MgLaAgSn2 (I-4m2)

MgLaAgSn2 was built from MgLaAgSi2 (I-4m2) by replacing Si by Sn.

VASP relaxed the cell in r2SCAN, with PBE PAW potentials (Mg, Ag, Sn_d, La), a 450 eV cutoff, Gaussian smearing of 0.1 eV. A copy was also relaxed with PBEsol (VASP), the machine-learned potential PET-MAD-S 1.6 and r2SCAN-L (VASP).

Computing times, on virtual CPUs of a shared Intel Xeon server
Method | k-points | One run
r2SCAN (VASP) | 9×9×9 | not given
r2SCAN (GPAW) | 9×9×9 | 4.5 min on 8 CPUs
PBEsol (VASP) | 9×9×9 | not given
r2SCAN-L (VASP) | 9×9×9 | not given
TPSS (VASP) | 9×9×9 | not given
PET-MAD-S 1.6 | n/a | under 1 s on 1 CPU
One run is the wall time to compute the 5-atom cell from scratch, at fixed geometry with those k-points, plus any analysis of its bands, orbitals and charges, which differs between methods.

r2SCAN-L is an orbital-free form of r2SCAN, which takes the density's Laplacian in place of the kinetic energy density. The density of states is a broadened average over interpolated bands, and can be 20% or more from the value at the Fermi level itself.

data_MgLaAgSn2
_symmetry_space_group_name_H-M 'I-4m2'
_symmetry_Int_Tables_number 119
_cell_length_a 4.541
_cell_length_b 4.541
_cell_length_c 12.383
_cell_angle_alpha 90
_cell_angle_beta 90
_cell_angle_gamma 90
loop_
_atom_site_label
_atom_site_fract_x
_atom_site_fract_y
_atom_site_fract_z
Mg1 0.5 0 0.25
Sn1 0 0 0.3863
Ag1 0 0.5 0.25
La1 0 0 0

Method | Formation energy (eV/atom) | Volume per atom (Å³) | Bulk modulus (GPa) | Density of states at E_F (states/eV per atom)
r2SCAN | −0.510 | 25.53 | n/a | 0.56
PBEsol | −0.492 | 24.66 | n/a | 0.59
PET-MAD-S 1.6 | −0.541 | 25.38 | 63 | n/a
r2SCAN-L | −0.459 | 25.55 | n/a | 0.59

It has no band gap in r2SCAN.

At 0 K, PET-MAD-S 1.6 finds no imaginary vibration in a supercell of 40 atoms.